Relaxed structures: Ti2Mn2VFeAl2

In Ti2Mn2VFeAl2, every Fe atom was replaced by Cr, Ni or Ru. Each began in the structure of Ti2Mn2VFeAl2, and the atoms and the lattice relaxed within its symmetry.

Ti2Mn2VNiAl2 (P-4m2), spin-polarized, relaxed in PBEsol (GPAW) (doubtful):
{"group": "P-4m2", "cell": {"a": 4.089, "c": 6.253}, "sites": [["Al", "2g", 0, 0.5, 0.7355], ["Mn", "1b", 0.5, 0.5, 0], ["Mn", "1d", 0, 0, 0.5], ["Ni", "1c", 0.5, 0.5, 0.5], ["Ti", "2g", 0, 0.5, 0.2633], ["V", "1a", 0, 0, 0]]}
